Crystal record: Bi2Si3Se9 (P63/m)

Bi2Si3Se9 was derived from Bi2Si3O9 (P63/m) by replacing O by Se.

Method
HSE06+D3: hybrid DFT (VASP), gave the structure
r2SCAN+D3(BJ): meta-GGA DFT (VASP), relaxed for itself
SevenNet-0+D3(BJ): machine-learned potential, relaxed for itself

Computing times, on virtual CPUs of a shared AMD EPYC server
Method | k-points | One run
HSE06+D3 (VASP) | 2×2×2 | 14 min on 16 CPUs
r2SCAN+D3(BJ) (VASP) | 3×3×2 | 4.5 min on 6 CPUs
SCAN (VASP) | 3×3×2 | 11 min on 4 CPUs
TASK (VASP) | 3×3×2 | 6.1 min on 4 CPUs
HSE12 (VASP) | 2×2×1 | 6.2 min on 16 CPUs
SevenNet-0+D3(BJ) | n/a | under 1 s on 1 CPU
One run is the wall time to compute the 28-atom cell from scratch, at fixed geometry with those k-points, plus any analysis of its bands, orbitals and charges, which differs between methods. Semilocal runs correct the energies, forces and stresses of HSE06+D3 (VASP) for a coarse k-mesh, and a single run's time leaves them out.

Spin-orbit coupling is left out of the properties listed below, though the crystal holds Bi. HSE06+D3 (VASP): In tests on layered crystals, this functional mostly had a layer's own lattice within 1%, but put the layers 2 to 3% too far apart. The HSE06+D3 k-mesh is coarse, which can put its gap about 0.1 eV off.

Structure
The crystal is hexagonal, P63/m (No. 176), with a = 8.898 Å, c = 12.571 Å. Its sites are Se 6h (0.2273, 0.2884, 1/4), 12i (0.3961, 0.0476, 0.0958); Si 6h (0.2717, 0.0591, 1/4); Bi 4f (2/3, 1/3, 0.0079). Si has 4 Se at 2.26 to 2.29 Å; Bi has 6 Se at 2.71 to 3.41 Å.

Stability
At 0 K, SevenNet-0+D3(BJ) finds a vibration that is very soft or unstable.

Properties
Band gap (eV): HSE06+D3 gives 2.16, r2SCAN+D3(BJ) gives 1.67
Formation energy (eV/atom): r2SCAN+D3(BJ) gives −0.317, SevenNet-0+D3(BJ) gives −0.271
Volume per atom (Å³): HSE06+D3 gives 30.78, r2SCAN+D3(BJ) gives 30.44, SevenNet-0+D3(BJ) gives 29.48
Harmonic-mean electron mass (m_e): r2SCAN+D3(BJ) gives 0.676
Harmonic-mean hole mass (m_e): r2SCAN+D3(BJ) gives 0.85

In HSE06+D3 the gap is indirect; the valence edge is mainly Se p. TASK in the program VASP disagrees on the harmonic-mean hole mass, giving 2.45 m_e. Rev-vdW-DF2 in the program VASP disagrees on the harmonic-mean hole mass, giving 1.27 m_e.